Relaxed structures: La2AuZnSi2

In La2AuZnSi2, one La atom in 8 was replaced by K or Y. All runs used one cell of 24 atoms, in which the atoms and the lattice relaxed.

La2AuZnSi2 (P-6m2), relaxed in HSE06:
{"group": "P-6m2", "cell": {"a": 4.293, "c": 8.701}, "sites": [["Au", "1a", 0, 0, 0], ["La", "2i", "2/3", "1/3", 0.2448], ["Si", "1b", 0, 0, 0.5], ["Si", "1c", "1/3", "2/3", 0], ["Zn", "1d", "1/3", "2/3", 0.5]]}

K substituting for La in La2AuZnSi2 (P-6m2), 1 in 8, relaxed in r2SCAN:
{"group": "P3m1", "cell": {"a": 8.584, "c": 8.774}, "sites": [["Au", "1c", "2/3", "1/3", 0.0023], ["Au", "3d", 0.1656, 0.3312, 0], ["K", "1a", 0, 0, 0.2458], ["La", "1a", 0, 0, 0.7553], ["La", "3d", 0.0009, 0.5005, 0.2443], ["La", "3d", 0.0047, 0.5024, 0.7554], ["Si", "1b", "1/3", "2/3", 0.0264], ["Si", "1c", "2/3", "1/3", 0.4959], ["Si", "3d", 0.1691, 0.3381, 0.5045], ["Si", "3d", 0.3371, 0.1686, 0.9762], ["Zn", "1b", "1/3", "2/3", 0.5055], ["Zn", "3d", 0.3318, 0.1659, 0.5092]]}

K substituting for La in La2AuZnSi2 (P-6m2), 1 in 8, relaxed in PBEsol:
{"group": "P3m1", "cell": {"a": 8.536, "c": 8.555}, "sites": [["Au", "1c", "2/3", "1/3", 0.9994], ["Au", "3d", 0.1659, 0.3318, 0.9999], ["K", "1a", 0, 0, 0.2462], ["La", "1a", 0, 0, 0.7526], ["La", "3d", 0.0063, 0.5032, 0.7546], ["La", "3d", 0.5008, 0.0016, 0.2457], ["Si", "1b", "1/3", "2/3", 0.0344], ["Si", "1c", "2/3", "1/3", 0.498], ["Si", "3d", 0.1692, 0.3384, 0.5042], ["Si", "3d", 0.3364, 0.1682, 0.9732], ["Zn", "1b", "1/3", "2/3", 0.5036], ["Zn", "3d", 0.3326, 0.1663, 0.511]]}

K substituting for La in La2AuZnSi2 (P-6m2), 1 in 8, relaxed in HSE06:
{"group": "P3m1", "cell": {"a": 8.633, "c": 8.661}, "sites": [["Au", "1c", "2/3", "1/3", 0.0003], ["Au", "3d", 0.1656, 0.3311, 0.0003], ["K", "1a", 0, 0, 0.245], ["La", "1a", 0, 0, 0.7575], ["La", "3d", 0.0012, 0.5006, 0.2439], ["La", "3d", 0.0052, 0.5026, 0.7572], ["Si", "1b", "1/3", "2/3", 0.0335], ["Si", "1c", "2/3", "1/3", 0.4946], ["Si", "3d", 0.1693, 0.3387, 0.5044], ["Si", "3d", 0.3376, 0.1688, 0.9714], ["Zn", "1b", "1/3", "2/3", 0.5081], ["Zn", "3d", 0.3309, 0.1654, 0.5098]]}

Y substituting for La in La2AuZnSi2 (P-6m2), 1 in 8, relaxed in r2SCAN:
{"group": "P3m1", "cell": {"a": 8.529, "c": 8.695}, "sites": [["Au", "1c", "2/3", "1/3", 0.0008], ["Au", "3d", 0.1659, 0.3317, 0.0013], ["La", "1a", 0, 0, 0.754], ["La", "3d", 0.0009, 0.5004, 0.2461], ["La", "3d", 0.5001, 0.0001, 0.7532], ["Si", "1b", "1/3", "2/3", 0.9992], ["Si", "1c", "2/3", "1/3", 0.4988], ["Si", "3d", 0.1655, 0.3311, 0.4966], ["Si", "3d", 0.3314, 0.1657, 0.0072], ["Y", "1a", 0, 0, 0.2414], ["Zn", "1b", "1/3", "2/3", 0.5022], ["Zn", "3d", 0.3306, 0.1653, 0.4967]]}

Y substituting for La in La2AuZnSi2 (P-6m2), 1 in 8, relaxed in PBEsol:
{"group": "P3m1", "cell": {"a": 8.479, "c": 8.488}, "sites": [["Au", "1c", "2/3", "1/3", 0.9992], ["Au", "3d", 0.1658, 0.3316, 0.998], ["La", "1a", 0, 0, 0.7534], ["La", "3d", 0.002, 0.501, 0.2467], ["La", "3d", 0.5006, 0.0012, 0.7518], ["Si", "1b", "1/3", "2/3", 0.9975], ["Si", "1c", "2/3", "1/3", 0.4975], ["Si", "3d", 0.1657, 0.3314, 0.4976], ["Si", "3d", 0.3315, 0.1658, 0.0128], ["Y", "1a", 0, 0, 0.2436], ["Zn", "1b", "1/3", "2/3", 0.5019], ["Zn", "3d", 0.3308, 0.1654, 0.4954]]}

Y substituting for La in La2AuZnSi2 (P-6m2), 1 in 8, relaxed in r2SCAN+SOC:
{"group": "P3m1", "cell": {"a": 8.503, "c": 8.722}, "sites": [["Au", "1c", "2/3", "1/3", 0.001], ["Au", "3d", 0.1658, 0.3317, 0.0016], ["La", "1a", 0, 0, 0.7536], ["La", "3d", 0.0008, 0.5004, 0.2467], ["La", "3d", 0.5001, 0.0001, 0.7529], ["Si", "1b", "1/3", "2/3", 0.9993], ["Si", "1c", "2/3", "1/3", 0.4989], ["Si", "3d", 0.1655, 0.3311, 0.4967], ["Si", "3d", 0.3315, 0.1657, 0.0067], ["Y", "1a", 0, 0, 0.242], ["Zn", "1b", "1/3", "2/3", 0.5017], ["Zn", "3d", 0.3307, 0.1654, 0.4966]]}

Y substituting for La in La2AuZnSi2 (P-6m2), 1 in 8, relaxed in HSE06:
{"group": "P3m1", "cell": {"a": 8.558, "c": 8.628}, "sites": [["Au", "1c", "2/3", "1/3", 0.001], ["Au", "3d", 0.1658, 0.3316, 0.0023], ["La", "1a", 0, 0, 0.7545], ["La", "3d", 0.0004, 0.5002, 0.7541], ["La", "3d", 0.0006, 0.5003, 0.2454], ["Si", "1b", "1/3", "2/3", 0.0016], ["Si", "1c", "2/3", "1/3", 0.499], ["Si", "3d", 0.1657, 0.3315, 0.497], ["Si", "3d", 0.3318, 0.1659, 0.0051], ["Y", "1a", 0, 0, 0.2397], ["Zn", "1b", "1/3", "2/3", 0.5023], ["Zn", "3d", 0.3309, 0.1654, 0.4968]]}
